Relaxed structures: TiTaSi4

One point defect at a time was put into TiTaSi4: Si vacancy (site 3 of 4); Ti vacancy; Si-on-Ti antisite. The perfect cell has 30 atoms. Its lattice was held, and the atoms relaxed.

TiTaSi4 (Amm2), relaxed in r2SCAN:
{"group": "Amm2", "cell": {"a": 3.577, "b": 3.533, "c": 13.722}, "sites": [["Si", "2a", 0, 0, 0.4467], ["Si", "2a", 0, 0, 0.7469], ["Si", "2b", 0.5, 0, 0.2462], ["Si", "2b", 0.5, 0, 0.5628], ["Ta", "2b", 0.5, 0, 0.8927], ["Ti", "2a", 0, 0, 0.1047]]}

A neutral Si vacancy (site 3 of 4) in TiTaSi4 (Amm2), 30-atom cell, relaxed in r2SCAN:
29
Lattice="-3.5767 -1.7666 -6.8608 3.5767 1.7666 -6.8608 3.5767 -7.0663 0" pbc="T T T"
Ta 1.789 -3.587 -12.314
Si 1.838 -5.325 -10.253
Si 0.107 -3.454 -10.257
Si 3.497 -3.427 -10.254
Si 0.08 -0.106 -10.254
Ti 0.009 -5.297 -8.275
Ti 3.577 -5.3 -8.271
Ti -0.049 -1.774 -8.22
Ti 3.626 -1.759 -8.22
Si 1.775 -3.469 -7.831
Si 1.802 -0.064 -7.831
Si 1.781 -7.073 -7.679
Si -1.788 -3.533 -7.663
Si 5.372 -3.526 -7.679
Si 3.539 -3.539 -6.162
Si 0.038 0.006 -6.162
Si 0 -7.066 -6.114
Si 0 -3.532 -6.081
Si 3.577 -0.001 -6.081
Ta -1.789 -1.712 -5.453
Ta 1.795 -5.303 -5.391
Ta 5.358 -5.297 -5.391
Ta 1.788 -1.767 -5.404
Si 1.739 -7.041 -3.392
Si 3.577 -5.3 -3.386
Si 1.812 -3.489 -3.382
Si -0.107 -1.846 -3.396
Si 1.764 -0.044 -3.382
Ti 3.568 -7.069 -1.415

A neutral Si vacancy (site 3 of 4) in TiTaSi4 (Amm2), 30-atom cell, relaxed in PBEsol:
29
Lattice="-3.5717 -1.7634 -6.7856 3.5717 1.7634 -6.7856 3.5717 -7.0535 0" pbc="T T T"
Ta 1.788 -3.576 -12.186
Si 1.843 -5.321 -10.135
Si 0.127 -3.427 -10.139
Si 3.477 -3.397 -10.138
Si 0.094 -0.13 -10.138
Ti 0.013 -5.285 -8.174
Ti 3.572 -5.29 -8.168
Ti -0.046 -1.771 -8.118
Ti 3.618 -1.756 -8.118
Si 1.776 -3.463 -7.77
Si 1.796 -0.063 -7.77
Si 1.778 -7.06 -7.625
Si -1.786 -3.527 -7.611
Si 5.365 -3.521 -7.625
Si 3.537 -3.533 -6.077
Si 0.034 0.007 -6.077
Si 0 -7.054 -6.034
Si 0 -3.526 -6.003
Si 3.572 -0.001 -6.003
Ta 1.786 -1.763 -5.35
Ta -1.788 -1.714 -5.401
Ta 1.791 -5.292 -5.339
Ta 5.353 -5.289 -5.339
Si -0.127 -1.863 -3.354
Si 1.729 -7.023 -3.35
Si 3.572 -5.29 -3.342
Si 1.82 -3.476 -3.338
Si 1.752 -0.05 -3.338
Ti 3.559 -7.059 -1.388

A neutral Ti vacancy in TiTaSi4 (Amm2), 30-atom cell, relaxed in r2SCAN:
29
Lattice="-3.5767 -1.7666 -6.8608 3.5767 1.7666 -6.8608 3.5767 -7.0663 0" pbc="T T T"
Ta 1.774 -3.534 -12.243
Si 3.58 -3.529 -10.253
Si 1.788 -5.3 -10.235
Si -0.01 -3.505 -10.184
Si 0.01 -0.028 -10.184
Si 1.746 -1.77 -10.146
Ti -0.005 -5.292 -8.263
Ti 3.582 -5.307 -8.263
Ti 3.61 -1.764 -8.281
Si 1.853 -7.185 -7.778
Si -1.711 -3.402 -7.804
Si 1.724 -3.415 -7.778
Si 1.711 -0.131 -7.804
Si 5.365 -3.533 -7.667
Si -0.006 -3.503 -6.173
Si 0.006 -0.03 -6.173
Si 3.577 0 -6.215
Si 0.023 -7.048 -6.134
Si 3.554 -3.551 -6.134
Ta 1.788 -5.3 -5.383
Ta 5.38 -5.299 -5.382
Ta -1.813 -1.77 -5.395
Ta 1.813 -1.763 -5.395
Si 1.779 -7.056 -3.388
Si 3.574 -5.304 -3.393
Si 1.797 -3.544 -3.388
Si 0 -1.767 -3.402
Si 1.831 0.004 -3.285
Ti 3.544 -7.069 -1.42

A neutral Si-on-Ti antisite in TiTaSi4 (Amm2), 30-atom cell, relaxed in r2SCAN:
30
Lattice="-3.5767 -1.7666 -6.8608 3.5767 1.7666 -6.8608 3.5767 -7.0663 0" pbc="T T T"
Ta 1.782 -3.547 -12.236
Si 3.586 -7.004 -10.272
Si -0.009 -3.595 -10.272
Si 1.788 -5.3 -10.204
Si 3.588 -3.555 -10.23
Si 1.855 -1.782 -10.231
Si 0 -1.767 -8.699
Ti 3.657 -1.757 -8.264
Ti -0.009 -5.318 -8.248
Ti 3.586 -5.282 -8.248
Si 1.843 -7.182 -7.72
Si 5.365 -3.533 -7.672
Si -1.717 -3.4 -7.721
Si 1.734 -3.418 -7.72
Si 1.717 -0.133 -7.721
Si 3.577 0 -6.17
Si 0.018 -7.051 -6.124
Si 0.003 -3.53 -6.104
Si 3.559 -3.548 -6.124
Si -0.003 -0.003 -6.104
Ta 1.788 -5.3 -5.36
Ta 5.372 -5.286 -5.375
Ta -1.804 -1.768 -5.38
Ta 1.804 -1.765 -5.38
Si 1.798 -7.057 -3.366
Si 3.566 -5.277 -3.369
Si 1.779 -3.542 -3.366
Si 0 -1.767 -3.371
Si 1.722 0.016 -3.37
Ti 3.496 -7.076 -1.403

A neutral Si-on-Ti antisite in TiTaSi4 (Amm2), 30-atom cell, relaxed in PBEsol:
30
Lattice="-3.5717 -1.7634 -6.7856 3.5717 1.7634 -6.7856 3.5717 -7.0535 0" pbc="T T T"
Ta 1.779 -3.539 -12.106
Si 3.582 -6.997 -10.148
Si 1.786 -5.29 -10.085
Si -0.01 -3.583 -10.148
Si 3.584 -3.547 -10.118
Si 1.846 -1.777 -10.107
Si 0 -1.763 -8.527
Ti 3.656 -1.755 -8.163
Ti -0.011 -5.312 -8.146
Ti 3.583 -5.268 -8.146
Si 1.834 -7.16 -7.673
Si -1.724 -3.404 -7.672
Si 1.738 -3.421 -7.673
Si 1.724 -0.123 -7.672
Si 5.358 -3.527 -7.62
Si 3.572 0 -6.087
Si 0.014 -7.042 -6.042
Si 0.002 -3.52 -6.032
Si 3.558 -3.538 -6.042
Si -0.002 -0.007 -6.032
Ta 1.786 -5.29 -5.319
Ta 5.364 -5.278 -5.321
Ta -1.803 -1.765 -5.33
Ta 1.803 -1.762 -5.33
Si 1.795 -7.044 -3.331
Si 3.559 -5.27 -3.332
Si 1.777 -3.537 -3.331
Si 0 -1.763 -3.333
Si 1.726 0.013 -3.322
Ti 3.488 -7.062 -1.378
